Trigonal Cu2AlInO4 from first principles

This crystal was built from CuGaO2 (P3m1; itself made from ZnO by substitution) by replacing Ga by In, then making a 1 + 1 superlattice of In and Al (0001) planes.

We optimised the atoms and lattice with plane-wave PBE in our DFT code, keeping the symmetry. We then ran the hybrid HSE06 (our DFT code) on the result. For comparison we relaxed it with the machine-learned potential MACE-MPA-0.

Computing times, on virtual CPUs of a shared Intel Xeon (Granite Rapids) server
Method | k-points | One run
PBE (our DFT code) | 14×14×4 | 88 s on 4 CPUs
LAK (VASP) | 14×14×4 | not given
HSE06 (our DFT code) | 8×8×2 | 6 min on 2 CPUs
MACE-MPA-0 | n/a | under 1 s on 1 CPU
One run is the wall time to compute the 8-atom cell from scratch, at fixed geometry with those k-points, plus any analysis of its bands, orbitals and charges, which differs between methods.

An atom moved by 0.9 Å as the cell relaxed, so its bonds may not be those that it was built with. Bulk Cu2AlInO4 (1 + 1 superlattice) was computed with parallel spins. At its relaxed geometry under PBE, the lower of two antiparallel starts ends within 15 meV per magnetic atom, so the true order is left open.

Method | Formation energy (eV/atom) | Spin moment per atom (μB) | Volume per atom (Å³) | Bulk modulus (GPa)
PBE | −1.235 | 0.08 | 12.11 | n/a
HSE06 | n/a | 0.14 | n/a | n/a
MACE-MPA-0 | −1.407 | n/a | 12.10 | 112

It has no band gap in PBE, and the states at the Fermi level are mainly Cu d and O p.

At 0 K, MACE-MPA-0 finds no imaginary vibration in a supercell of 32 atoms.

The crystal is trigonal (P3m1). Its primitive cell in JSON:
{"lattice_angstrom": [[3.3135, 0.0, 0.0], [-1.6568, 2.8696, 0.0], [0.0, 0.0, 10.1883]], "species": ["O", "O", "O", "O", "Cu", "Cu", "Al", "In"], "fractional": [[0.0, 0.0, 0.4046], [0.0, 0.0, 0.9829], [0.6667, 0.3333, 0.1637], [0.6667, 0.3333, 0.7939], [0.0, 0.0, 0.2063], [0.0, 0.0, 0.722], [0.6667, 0.3333, 0.9756], [0.6667, 0.3333, 0.5116]]}